Computed properties of Ru3Co2NiAl6 (Cmmm)

This crystal was built from RuNiAl2 (P4/mmm; itself made from CoFe by substitution) by replacing 66.7% of the Ni by Pt in an ordered pattern, then replacing Pt by Co.

How was it computed?
We optimised the atoms and lattice with plane-wave r2SCAN in VASP, keeping the symmetry. For comparison we relaxed it with PBEsol (VASP) and the machine-learned potential PET-OMat-S.

Computing times, on virtual CPUs of a shared Intel Xeon server
Method | k-points | One run
r2SCAN (VASP) | 8×6×8 | 3.8 min on 12 CPUs
PBEsol (VASP) | 8×6×8 | 2.1 min on 4 CPUs
TPSS (VASP) | 8×6×8 | 7.3 min on 4 CPUs
PET-OMat-S | n/a | under 1 s on 1 CPU
One run is the wall time to compute the 12-atom cell from scratch, at fixed geometry with those k-points, plus any analysis of its bands, orbitals and charges, which differs between methods.

The properties listed below are for a state with no moment on Co or Ni. The density of states is a broadened average over interpolated bands, and can be 20% or more from the value at the Fermi level itself.

Where are the atoms?
The crystal is orthorhombic (Cmmm). Its primitive cell in POSCAR format:
Ru3Co2NiAl6
1.0
-2.9333 -2.9333 0
0 0 -5.7777
5.868 -2.9346 0
Al Ni Co Ru
6 1 2 3
Direct
0 0.2466 0
0.3317 0.2455 0.6634
0.6683 0.2455 0.3366
0 0.7534 0
0.3317 0.7545 0.6634
0.6683 0.7545 0.3366
0.5 0 0
0.8338 0 0.6677
0.1662 0 0.3323
0.5 0.5 0
0.8342 0.5 0.6684
0.1658 0.5 0.3316

What does the calculation predict?
Property | r2SCAN | PBEsol | PET-OMat-S
Formation energy (eV/atom) | −0.669 | −0.641 | −0.633
Volume per atom (Å³) | 12.43 | 12.38 | 12.74
Bulk modulus (GPa) | n/a | n/a | 177
Density of states within 0.4 eV of E_F (states/eV per atom) | 0.51 | 0.59 | n/a

It has no band gap in r2SCAN, and the states at the Fermi level are mainly Ru d and Co d.

What is known of its stability?
At 0 K, PET-OMat-S finds no imaginary vibration in a supercell of 24 atoms.